Relaxed structures: SrRh2O6

Films of SrRh2O6 with (11-20) faces were cut to different thicknesses. Each has the bulk's composition, and bare surfaces. Indices refer to the conventional cell of the ordered crystal (P-31m). The in-plane lattice was held at the bulk's, and all atoms relaxed.

The (11-20) surface of SrRh2O6 (P-31m), 5.2 Å film, spin-polarized, relaxed in r2SCAN:
18
Lattice="5.3349 0 0 0 8.98 0 0 0 17.5988" pbc="T T F"
O 1.208 2.591 6.706
O 1.208 6.389 6.706
O 3.123 0 7.219
Sr 5.305 4.49 7.476
O 0.632 0 7.699
Rh 2.021 1.412 7.745
Rh 2.021 7.568 7.745
O 3.542 2.781 8.065
O 3.542 6.199 8.065
O 1.793 1.709 9.534
O 1.793 7.271 9.534
Rh 3.314 3.078 9.854
O 4.703 4.49 9.9
Rh 3.314 5.902 9.854
Sr 0.03 0 10.123
O 2.211 4.49 10.379
O 4.127 1.899 10.893
O 4.127 7.081 10.893

The (11-20) surface of SrRh2O6 (P-31m), 5.2 Å film, spin-polarized, relaxed in PBEsol:
18
Lattice="5.1509 0 0 0 9.0045 0 0 0 17.5988" pbc="T T F"
O 1.268 2.668 6.694
O 1.268 6.336 6.694
O 3.222 0 7.315
O 0.712 0 7.435
Rh 2.053 1.42 7.677
Rh 2.053 7.584 7.677
Sr 0.218 4.502 7.843
O 3.52 2.789 8.158
O 3.52 6.216 8.158
O 1.63 1.714 9.44
O 1.63 7.291 9.44
Sr 4.933 0 9.756
Rh 3.098 3.082 9.922
Rh 3.098 5.922 9.922
O 4.439 4.502 10.163
O 1.929 4.502 10.284
O 3.883 1.834 10.904
O 3.883 7.17 10.904

The (11-20) surface of SrRh2O6 (P-31m), 7.8 Å film, spin-polarized, relaxed in r2SCAN:
27
Lattice="5.3349 0 0 0 8.98 0 0 0 20.1978" pbc="T T F"
O 1.204 2.653 6.603
O 1.204 6.327 6.603
O 3.136 0 7.281
O 0.699 0 7.509
Rh 1.993 1.476 7.632
Rh 1.993 7.504 7.632
Sr 5.112 4.49 7.822
O 3.42 2.748 8.286
O 3.42 6.232 8.286
O 1.434 1.734 9.352
O 1.434 7.246 9.352
O 1.448 4.49 9.623
Sr 0 0 10.099
Rh 2.667 3.054 10.099
Rh 2.667 5.926 10.099
O 3.887 4.49 10.575
O 3.901 1.734 10.845
O 3.901 7.246 10.845
O 1.915 2.748 11.912
O 1.915 6.232 11.912
Sr 0.223 4.49 12.376
Rh 3.342 1.476 12.566
Rh 3.342 7.504 12.566
O 4.636 0 12.688
O 2.199 0 12.917
O 4.131 2.653 13.595
O 4.131 6.327 13.595

The (11-20) surface of SrRh2O6 (P-31m), 7.8 Å film, spin-polarized, relaxed in PBEsol (doubtful):
27
Lattice="5.1509 0 0 0 9.0045 0 0 0 20.1978" pbc="T T F"
O 1.114 2.672 6.601
O 1.114 6.333 6.601
O 3.053 0 7.246
O 0.64 0 7.51
Rh 1.919 1.479 7.615
Rh 1.919 7.526 7.615
Sr 4.929 4.502 7.828
O 3.336 2.703 8.298
O 3.336 6.301 8.298
O 1.358 1.754 9.339
O 1.358 7.25 9.339
O 1.387 4.502 9.632
Sr 0 0 10.099
Rh 2.575 3.046 10.099
Rh 2.575 5.959 10.099
O 3.764 4.502 10.565
O 3.793 1.754 10.859
O 3.793 7.25 10.859
O 1.815 2.703 11.9
O 1.815 6.301 11.9
Sr 0.222 4.502 12.37
Rh 3.232 1.479 12.583
Rh 3.232 7.526 12.583
O 4.511 0 12.688
O 2.098 0 12.951
O 4.036 2.672 13.596
O 4.036 6.333 13.596

The (11-20) surface of SrRh2O6 (P-31m), 10.4 Å film, spin-polarized, relaxed in r2SCAN:
36
Lattice="5.3349 0 0 0 8.98 0 0 0 22.7967" pbc="T T F"
O 1.283 2.737 6.64
O 1.283 6.243 6.64
O 0.706 0 7.295
O 3.157 0 7.309
Rh 1.992 1.472 7.615
Rh 1.992 7.508 7.615
Sr 5.016 4.49 7.939
O 3.518 2.553 8.373
O 3.518 6.427 8.373
O 1.372 1.652 9.323
O 1.372 7.328 9.323
O 1.622 4.49 9.393
Sr 4.778 0 9.487
Rh 2.638 3.003 10.11
Rh 2.638 5.977 10.11
O 3.848 4.49 10.499
O 3.617 1.551 10.998
O 3.617 7.429 10.998
O 1.718 2.939 11.799
O 1.718 6.041 11.799
O 1.487 0 12.297
Rh 2.697 1.487 12.686
Rh 2.697 7.493 12.686
Sr 0.556 4.49 13.31
O 3.713 0 13.404
O 3.963 2.838 13.474
O 3.963 6.142 13.474
O 1.817 1.937 14.424
O 1.817 7.043 14.424
Sr 0.319 0 14.858
Rh 3.343 3.018 15.182
Rh 3.343 5.962 15.182
O 2.178 4.49 15.488
O 4.629 4.49 15.502
O 4.052 1.753 16.157
O 4.052 7.227 16.157

The (11-20) surface of SrRh2O6 (P-31m), 10.4 Å film, spin-polarized, relaxed in PBEsol (doubtful):
36
Lattice="5.1509 0 0 0 9.0045 0 0 0 22.7967" pbc="T T F"
O 1.04 2.748 6.657
O 1.04 6.257 6.657
O 0.508 0 7.286
O 2.947 0 7.255
Rh 1.791 1.469 7.6
Rh 1.791 7.535 7.6
Sr 4.742 4.502 7.914
O 3.318 2.506 8.365
O 3.318 6.498 8.365
O 1.23 1.645 9.331
O 1.23 7.36 9.331
O 1.451 4.502 9.41
Sr 4.459 0 9.472
Rh 2.489 3.01 10.088
Rh 2.489 5.995 10.088
O 3.678 4.502 10.345
O 3.534 1.642 11.01
O 3.534 7.362 11.01
O 1.617 2.86 11.787
O 1.617 6.144 11.787
O 1.473 0 12.452
Rh 2.662 1.493 12.709
Rh 2.662 7.512 12.709
Sr 0.692 4.502 13.325
O 3.7 0 13.387
O 3.921 2.857 13.465
O 3.921 6.147 13.465
O 1.833 1.996 14.432
O 1.833 7.008 14.432
Sr 0.409 0 14.883
Rh 3.36 3.033 15.197
Rh 3.36 5.971 15.197
O 2.204 4.502 15.542
O 4.643 4.502 15.511
O 4.111 1.754 16.139
O 4.111 7.25 16.139
